Relaxed structures: MoIr3

In MoIr3, one Mo atom in 6 was replaced by Y or Rh. All runs used one cell of 24 atoms, in which the atoms and the lattice relaxed.

MoIr3 (P63/mmc), relaxed in MS-PBEl (VASP):
{"group": "P6_3/mmc", "cell": {"a": 5.474, "c": 4.368}, "sites": [["Ir", "6h", 0.1659, 0.3319, 0.25], ["Mo", "2d", "1/3", "2/3", 0.75]]}

MoIr3 (P63/mmc), relaxed in HSE12s+SOC (our DFT code):
{"group": "P6_3/mmc", "cell": {"a": 5.46, "c": 4.35}, "sites": [["Ir", "6h", 0.1662, 0.3324, 0.75], ["Mo", "2c", "1/3", "2/3", 0.25]]}

Y substituting for Mo in MoIr3 (P63/mmc), 1 in 6, relaxed in r2SCAN (our DFT code):
{"group": "R32", "cell": {"a": 9.588, "c": 13.287}, "sites": [["Ir", "9d", 0, 0.834, 0], ["Ir", "9e", 0, 0.5005, 0.5], ["Ir", "18f", 0.0005, 0.8278, 0.6704], ["Ir", "18f", 0.0074, 0.5026, 0.8322], ["Mo", "6c", 0, 0, 0.1685], ["Mo", "9d", 0, 0.3358, 0], ["Y", "3b", 0, 0, 0.5]]}

Y substituting for Mo in MoIr3 (P63/mmc), 1 in 6, relaxed in PBEsol (VASP):
{"group": "R32", "cell": {"a": 9.547, "c": 13.237}, "sites": [["Ir", "9d", 0, 0.834, 0], ["Ir", "9e", 0, 0.5004, 0.5], ["Ir", "18f", 0.0004, 0.8284, 0.6702], ["Ir", "18f", 0.0069, 0.5025, 0.8323], ["Mo", "6c", 0, 0, 0.1683], ["Mo", "9d", 0, 0.3355, 0], ["Y", "3b", 0, 0, 0.5]]}

Y substituting for Mo in MoIr3 (P63/mmc), 1 in 6, relaxed in MS-PBEl (VASP):
{"group": "R32", "cell": {"a": 9.537, "c": 13.227}, "sites": [["Ir", "9d", 0, 0.5007, 0], ["Ir", "9e", 0, 0.8337, 0.5], ["Ir", "18f", 0.0005, 0.8276, 0.1704], ["Ir", "18f", 0.0073, 0.5031, 0.3322], ["Mo", "6c", 0, 0, 0.3316], ["Mo", "9e", 0, 0.3357, 0.5], ["Y", "3a", 0, 0, 0]]}

Y substituting for Mo in MoIr3 (P63/mmc), 1 in 6, relaxed in r2SCAN+SOC (our DFT code):
{"group": "R32", "cell": {"a": 9.59, "c": 13.284}, "sites": [["Ir", "9d", 0, 0.5004, 0], ["Ir", "9e", 0, 0.834, 0.5], ["Ir", "18f", 0.0004, 0.8276, 0.1704], ["Ir", "18f", 0.0074, 0.5027, 0.3321], ["Mo", "6c", 0, 0, 0.3316], ["Mo", "9e", 0, 0.3357, 0.5], ["Y", "3a", 0, 0, 0]]}

Y substituting for Mo in MoIr3 (P63/mmc), 1 in 6, relaxed in HSE06 (our DFT code):
{"group": "R32", "cell": {"a": 9.538, "c": 13.207}, "sites": [["Ir", "9d", 0, 0.5005, 0], ["Ir", "9e", 0, 0.8339, 0.5], ["Ir", "18f", 0.0004, 0.8276, 0.1704], ["Ir", "18f", 0.0075, 0.5025, 0.3323], ["Mo", "6c", 0, 0, 0.3315], ["Mo", "9e", 0, 0.336, 0.5], ["Y", "3a", 0, 0, 0]]}

Y substituting for Mo in MoIr3 (P63/mmc), 1 in 6, relaxed in HSE12s+SOC (our DFT code):
{"group": "R32", "cell": {"a": 9.517, "c": 13.175}, "sites": [["Ir", "9d", 0, 0.8339, 0], ["Ir", "9e", 0, 0.5005, 0.5], ["Ir", "18f", 0.0005, 0.8275, 0.6704], ["Ir", "18f", 0.0075, 0.5026, 0.8322], ["Mo", "6c", 0, 0, 0.1684], ["Mo", "9d", 0, 0.336, 0], ["Y", "3b", 0, 0, 0.5]]}

Rh substituting for Mo in MoIr3 (P63/mmc), 1 in 6, relaxed in r2SCAN (our DFT code):
{"group": "R32", "cell": {"a": 9.529, "c": 13.139}, "sites": [["Ir", "9d", 0, 0.5014, 0], ["Ir", "9e", 0, 0.832, 0.5], ["Ir", "18f", 0.0012, 0.8344, 0.1678], ["Ir", "18f", 0.0021, 0.5016, 0.3337], ["Mo", "6c", 0, 0, 0.3329], ["Mo", "9e", 0, 0.3326, 0.5], ["Rh", "3a", 0, 0, 0]]}

Rh substituting for Mo in MoIr3 (P63/mmc), 1 in 6, relaxed in PBEsol (VASP):
{"group": "R32", "cell": {"a": 9.494, "c": 13.1}, "sites": [["Ir", "9d", 0, 0.5012, 0], ["Ir", "9e", 0, 0.8321, 0.5], ["Ir", "18f", 0.001, 0.8343, 0.1677], ["Ir", "18f", 0.0017, 0.5014, 0.3336], ["Mo", "6c", 0, 0, 0.3331], ["Mo", "9e", 0, 0.3328, 0.5], ["Rh", "3a", 0, 0, 0]]}

Rh substituting for Mo in MoIr3 (P63/mmc), 1 in 6, relaxed in MS-PBEl (VASP):
{"group": "R32", "cell": {"a": 9.478, "c": 13.083}, "sites": [["Ir", "9d", 0, 0.8317, 0], ["Ir", "9e", 0, 0.5017, 0.5], ["Ir", "18f", 0.0009, 0.8339, 0.6676], ["Ir", "18f", 0.0017, 0.5018, 0.8335], ["Mo", "6c", 0, 0, 0.167], ["Mo", "9d", 0, 0.3327, 0], ["Rh", "3b", 0, 0, 0.5]]}

Rh substituting for Mo in MoIr3 (P63/mmc), 1 in 6, relaxed in r2SCAN+SOC (our DFT code):
{"group": "R32", "cell": {"a": 9.528, "c": 13.146}, "sites": [["Ir", "9d", 0, 0.8321, 0], ["Ir", "9e", 0, 0.5014, 0.5], ["Ir", "18f", 0.0011, 0.8344, 0.6678], ["Ir", "18f", 0.0019, 0.5016, 0.8336], ["Mo", "6c", 0, 0, 0.1669], ["Mo", "9d", 0, 0.3326, 0], ["Rh", "3b", 0, 0, 0.5]]}

Rh substituting for Mo in MoIr3 (P63/mmc), 1 in 6, relaxed in HSE06 (our DFT code):
{"group": "R32", "cell": {"a": 9.481, "c": 13.055}, "sites": [["Ir", "9d", 0, 0.8318, 0], ["Ir", "9e", 0, 0.5016, 0.5], ["Ir", "18f", 0.0016, 0.8351, 0.6678], ["Ir", "18f", 0.0029, 0.5021, 0.8339], ["Mo", "6c", 0, 0, 0.1675], ["Mo", "9d", 0, 0.3321, 0], ["Rh", "3b", 0, 0, 0.5]]}

Rh substituting for Mo in MoIr3 (P63/mmc), 1 in 6, relaxed in HSE12s+SOC (our DFT code):
{"group": "R32", "cell": {"a": 9.456, "c": 13.033}, "sites": [["Ir", "9d", 0, 0.5017, 0], ["Ir", "9e", 0, 0.832, 0.5], ["Ir", "18f", 0.0015, 0.835, 0.1679], ["Ir", "18f", 0.0029, 0.5019, 0.3338], ["Mo", "6c", 0, 0, 0.3326], ["Mo", "9e", 0, 0.3323, 0.5], ["Rh", "3a", 0, 0, 0]]}
